Trigonal Tl3ErV2O8 from first principles

This crystal was derived from K3ErV2O8 (P-3m1) by replacing K by Tl.

Our DFT code relaxed the cell in PBEsol, with our DFT code's soft PAW datasets, plane waves to 420 eV, Gaussian smearing of 0.02 eV. That geometry also served for the hybrid HSE06 (VASP).

Computing times, on virtual CPUs of a shared AMD EPYC server
Method | k-points | One run
PBEsol (our DFT code) | 5×5×4 | 58 s on 2 CPUs
r2SCAN (VASP) | 5×5×4 | not given
mBEEF (VASP) | 5×5×4 | not given
r2SCAN+SOC (VASP) | 5×5×4 | not given
PBEsol0 (our DFT code) | 3×3×2 | 2.6 min on 2 CPUs
HSE06 (VASP) | 3×3×2 | not given
One run is the wall time to compute the 14-atom cell from scratch, at fixed geometry with those k-points, plus any analysis of its bands, orbitals and charges, which differs between methods.

A machine-learned potential finds that this structure, once disturbed, distorts and gains at least 7 meV per atom. Spin-orbit coupling is left out of the properties listed below, though the crystal holds Tl. PBEsol: Without U the 4f levels lie too near the Fermi level. HSE06: An open 4f shell can settle in one of several states. The spins were started parallel, and another order may lie lower.

data_Tl3ErV2O8
_symmetry_space_group_name_H-M 'P-3m1'
_symmetry_Int_Tables_number 164
_cell_length_a 5.923
_cell_length_b 5.923
_cell_length_c 7.588
_cell_angle_alpha 90
_cell_angle_beta 90
_cell_angle_gamma 120
loop_
_atom_site_label
_atom_site_fract_x
_atom_site_fract_y
_atom_site_fract_z
O1 0.6667 0.3333 0.0279
O2 0.3466 0.1733 0.3209
Tl1 0 0 0
Tl2 0.3333 0.6667 0.2998
V1 0.6667 0.3333 0.2464
Er1 0 0 0.5

Method | Band gap (eV) | Formation energy (eV/atom) | Spin moment per atom (μB) | Volume per atom (Å³)
PBEsol | 0.51 | −2.129 | 0.21 | 16.47
HSE06 | 3.96 | n/a | 0.21 | n/a

In PBEsol the valence edge is mainly Er f and O p; the conduction edge is mainly Er f. The machine-learned potential PET-OMat-S disagrees on the volume per atom, giving 17.73 Å³.

At 0 K, the machine-learned potential PET-OMat-S finds almost no stiffness against one strain.